Relaxed structures: Ga2AlPAs2

In Ga2AlPAs2, every P atom was replaced by N or Sb. Each began in the structure of Ga2AlPAs2, and the atoms and the lattice relaxed within its symmetry.

Ga2AlNAs2 (Imm2), relaxed in PBE (VASP):
{"group": "Imm2", "cell": {"a": 3.721, "b": 11.393, "c": 5.255}, "sites": [["Al", "2a", 0, 0, 0.9282], ["As", "4d", 0, 0.1614, 0.2435], ["Ga", "4d", 0, 0.3575, 0.0364], ["N", "2b", 0, 0.5, 0.262]]}

Ga2AlSbAs2 (Imm2), relaxed in PBE (VASP):
{"group": "Imm2", "cell": {"a": 4.181, "b": 12.521, "c": 5.906}, "sites": [["Al", "2a", 0, 0, 0.0245], ["As", "4d", 0, 0.1682, 0.2498], ["Ga", "4d", 0, 0.3249, 0.9886], ["Sb", "2b", 0, 0.5, 0.2487]]}
